Crystal record: CoAgCu3 (R3m)

CoAgCu3 was built from NiAgCu3 (R3m; itself made from Cu by substitution) by replacing Ni by Co.

r2SCAN: meta-GGA DFT (our DFT code), gave the structure
HSE06: hybrid DFT (our DFT code), relaxed for itself
PBEsol: plane-wave DFT (our DFT code), relaxed for itself
MACE-MPA-0: machine-learned potential, relaxed for itself

Computing times, on virtual CPUs of a shared AMD EPYC server
Method | k-points | One run
r2SCAN (our DFT code) | 15×15×15 | 6.4 min on 2 CPUs
PBEsol (our DFT code) | 15×15×15 | 98 s on 2 CPUs
TASK (VASP) | 15×15×15 | not given
r2SCAN (our DFT code, second run) | 15×15×15 | 2.1 min on 2 CPUs
HSE06 (our DFT code) | 12×12×12 | 1.9 min on 16 CPUs
HSE03 (our DFT code) | 12×12×12 | 1.8 min on 16 CPUs
MACE-MPA-0 | n/a | under 1 s on 1 CPU
PBEsol+DMFT (w2dynamics) | 14×14×14 | not given
One run is the wall time to compute the 5-atom cell from scratch, at fixed geometry with those k-points, plus any analysis of its bands, orbitals and charges, which differs between methods. DMFT's k-points and times are for primitive cells, which can have fewer atoms, and one run covers its bands and all the iterations of its loop.

r2SCAN tends to overstate a metal's moments. HSE06 tends to make a metal's bands too wide and its moments too large, so a GGA is often nearer to measurement. The density of states is a broadened average over interpolated bands, and can be 20% or more from the value at the Fermi level itself. The spins were started parallel, and another order may lie lower.

The crystal is trigonal (R3m). Its primitive cell in extended XYZ format, in Å:
5
Lattice="-1.3062 2.2624 0 1.3062 2.2624 0 -1.3062 -0.7541 -10.7293" pbc="T T T"
Co -1.306 2.262 -0.174
Cu 0 3.017 -2.212
Cu 0 1.508 -4.244
Cu -1.306 2.262 -6.261
Ag -1.306 0.754 -8.567

At 0 K, r2SCAN finds no imaginary vibration at the zone centre. In r2SCAN it is unstable against its elements.

Property | Method and value
Formation energy (eV/atom) | r2SCAN gives 0.181, HSE06 gives 0.098, PBEsol gives 0.189, MACE-MPA-0 gives 0.187
Spin moment per atom (μB) | r2SCAN gives 0.37, HSE06 gives 0.37, PBEsol gives 0.32
Volume per atom (Å³) | r2SCAN gives 12.68, HSE06 gives 13.51, PBEsol gives 12.36, MACE-MPA-0 gives 13.18
Bulk modulus (GPa) | PBEsol gives 163, MACE-MPA-0 gives 128
Density of states at E_F (states/eV per atom) | r2SCAN gives 0.40, HSE06 gives 0.26, PBEsol gives 0.58
Shear modulus (GPa) | PBEsol gives 60, MACE-MPA-0 gives 47
Debye temperature from elasticity (K) | PBEsol gives 362, MACE-MPA-0 gives 323

It has no band gap in r2SCAN. It has none in HSE06 or HSE03 either. Dynamical mean-field theory (PBEsol+DMFT in w2dynamics; U = 7.3 eV and J = 0.88 eV on Co d) describes the paramagnet at 600 K. Such results depend on U and J. The paramagnet is a metal whose quasiparticles are damped, so its mass enhancement is rough. It has a mass enhancement of 3.7 and unscreened d moments of up to 1.3 μB.